SrNiCO2 (P4/mmm)

SrNiCO2 was modelled from SrFeCO2 (P4/mmm; itself made from SrFeO3 by substitution) by replacing Fe by Ni.

Method
The geometry is from PBEsol (VASP, 520 eV cutoff) under symmetry constraints. Values from the machine-learned potential PET-OMat-S follow a separate relaxation.

Computing times, on virtual CPUs of a shared server
Method | k-points | One run
PBEsol (VASP) | 9×9×10 | 59 s on 1 CPU
r2SCAN+rVV10 (VASP) | 9×9×10 | 5.8 min on 1 CPU
PET-OMat-S | n/a | under 1 s on 1 CPU
One run is the wall time to compute the 5-atom cell from scratch, at fixed geometry with those k-points, plus any analysis of its bands, orbitals and charges, which differs between methods.

A machine-learned potential finds that this structure, once disturbed, distorts and gains at least 645 meV per atom. The density of states is a broadened average over interpolated bands, and can be 20% or more from the value at the Fermi level itself. The properties listed below are for a state with no moment on Ni. The formation energy's elemental references include diamond-cubic C.

Structure
The crystal is tetragonal (P4/mmm). Its primitive cell in JSON:
{"lattice_angstrom": [[0.0, 0.0, 4.0698], [-4.0698, 0.0, 0.0], [0.0, -3.5045, 0.0]], "species": ["C", "O", "O", "Ni", "Sr"], "fractional": [[0.5, 0.5, 0.0], [0.0, 0.5, 0.5], [0.5, 0.0, 0.5], [0.5, 0.5, 0.5], [0.0, 0.0, 0.0]]}

Properties
Property | PBEsol | PET-OMat-S
Formation energy (eV/atom) | −0.599 | n/a
Volume per atom (Å³) | 11.61 | 12.33
Density of states at E_F (states/eV per atom) | 0.32 | n/a

It has no band gap in PBEsol, and the states at the Fermi level are mainly Ni d, C p and O p.

Stability
At 0 K, PET-OMat-S finds it unstable, with imaginary vibration at the zone centre (down to 110i cm⁻¹).